Mg4RhCd2Ag (R-3m)

This crystal was modelled from Mg4RhAu2Ag (R-3m) by replacing Au by Ni, then replacing Ni by Cd.

Method
r2SCAN: meta-GGA DFT (VASP), gave the structure
SevenNet-0: machine-learned potential, relaxed for itself

Computing times, on virtual CPUs of a shared Intel Xeon server
Method | k-points | One run
r2SCAN (VASP) | 10×10×10 | not given
r2SCAN (GPAW) | 10×10×10 | 15 min on 8 CPUs
SCAN+rVV10 (VASP) | 10×10×10 | not given
SevenNet-0 | n/a | under 1 s on 1 CPU
One run is the wall time to compute the 8-atom cell from scratch, at fixed geometry with those k-points, plus any analysis of its bands, orbitals and charges, which differs between methods.

The density of states is a broadened average over interpolated bands, and can be 20% or more from the value at the Fermi level itself.

Structure
Trigonal, R-3m (No. 166, hexagonal axes), with a = 4.668 Å, c = 22.978 Å
Mg 6c (0, 0, 0.1217), 6c (0, 0, 0.3718)
Rh 3a (0, 0, 0)
Ag 3b (0, 0, 1/2)
Cd 6c (0, 0, 0.2519)

Stability
At 0 K, SevenNet-0 finds it unstable, with imaginary vibration in a supercell of 64 atoms (down to 33i cm⁻¹).

Properties
Property | r2SCAN | SevenNet-0
Formation energy (eV/atom) | −0.243 | −0.237
Volume per atom (Å³) | 18.06 | 18.78
Bulk modulus (GPa) | n/a | 62
Density of states at E_F (states/eV per atom) | 0.32 | n/a

It has no band gap in r2SCAN.